Crystal record: In6Sb5Bi (P-4m2)

The starting structure is that of InSb (F-43m), with 1/6 of the Sb replaced by Bi in one ordered arrangement.

PBE: plane-wave DFT, gave the structure
PET-OMAD-S: machine-learned potential, relaxed for itself
r2SCAN: meta-GGA DFT, relaxed for itself

Computing times, on virtual CPUs of a shared Intel Xeon (Granite Rapids) server
Method | k-points | One run
PBE | 7×7×2 | 5 min on 1 CPU
r2SCAN | 7×7×2 | 2.4 min on 2 CPUs
HSE06 | 4×4×1 | 5.7 min on 2 CPUs
PET-OMAD-S | n/a | under 1 s on 1 CPU
One run is the wall time to compute the 12-atom cell from scratch, at fixed geometry with those k-points, plus any analysis of its bands, orbitals and charges, which differs between methods.

The crystal is tetragonal (P-4m2). Its primitive cell in JSON:
{"lattice_angstrom": [[4.7197, 0.0, 0.0], [0.0, 4.7197, 0.0], [0.0, 0.0, 19.9925]], "species": ["In", "In", "In", "In", "In", "In", "Sb", "Sb", "Sb", "Sb", "Sb", "Bi"], "fractional": [[0.5, 0.0, 0.9125], [0.0, 0.5, 0.0875], [0.5, 0.0, 0.2527], [0.0, 0.5, 0.4176], [0.5, 0.0, 0.5824], [0.0, 0.5, 0.7473], [0.5, 0.5, 0.1701], [0.0, 0.0, 0.3352], [0.5, 0.5, 0.5], [0.0, 0.0, 0.6648], [0.5, 0.5, 0.8299], [0.0, 0.0, 0.0]]}

Property | PBE | PET-OMAD-S | r2SCAN
Formation energy (eV/atom) | −0.099 | −0.053 | −0.215
Volume per atom (Å³) | 37.11 | 35.08 | 35.77
Bulk modulus (GPa) | 36 | 44 | n/a
Shear modulus (GPa) | 18 | 21 | n/a
Highest TO phonon at Γ (cm⁻¹) | 170 | 179 | n/a

It has no band gap in PBE.

At 0 K, PBE finds no imaginary vibration at the zone centre.